SrHfZn10 (P6/mmm)

This crystal was modelled from SrHfCu10 (P6/mmm; itself made from SmCu5 by substitution) by replacing Cu by Zn.

We optimised the atoms and lattice with plane-wave PBEsol in VASP, keeping the symmetry. For comparison we relaxed it with the machine-learned potential MACE-MPA-0.

Computing times, on virtual CPUs of a shared Intel Xeon server
Method | k-points | One run
PBEsol (VASP) | 8×8×4 | 3 min on 2 CPUs
HSEsol (VASP) | 4×4×2 | 9.9 min on 16 CPUs
MACE-MPA-0 | n/a | under 1 s on 1 CPU
One run is the wall time to compute the 12-atom cell from scratch, at fixed geometry with those k-points, plus any analysis of its bands, orbitals and charges, which differs between methods.

A machine-learned potential finds that this structure, once disturbed, distorts and gains at least 6 meV per atom. The density of states is a broadened average over interpolated bands, and can be 20% or more from the value at the Fermi level itself.

The crystal is hexagonal (P6/mmm). Its primitive cell in fractional coordinates:
a, b, c = 5.213, 5.213, 8.282 Å; α, β, γ = 90°, 90°, 120°
Zn 0.3333 0.6667 0
Zn 0.6667 0.3333 0
Zn 0.5 0 0.2434
Zn 0.5 0.5 0.2434
Zn 0 0.5 0.2434
Zn 0.3333 0.6667 0.5
Zn 0.6667 0.3333 0.5
Zn 0.5 0 0.7566
Zn 0.5 0.5 0.7566
Zn 0 0.5 0.7566
Sr 0 0 0.5
Hf 0 0 0

Formation energy (eV/atom): PBEsol gives −0.127, MACE-MPA-0 gives −0.111
Volume per atom (Å³): PBEsol gives 16.25, MACE-MPA-0 gives 17.00
Bulk modulus (GPa): MACE-MPA-0 gives 73
Density of states within 0.4 eV of E_F (states/eV per atom): PBEsol gives 0.40

It has no band gap in PBEsol, and the states at the Fermi level are mainly Hf d and Zn p.

At 0 K, MACE-MPA-0 finds it unstable, with imaginary vibration in a supercell of 48 atoms (down to 40i cm⁻¹).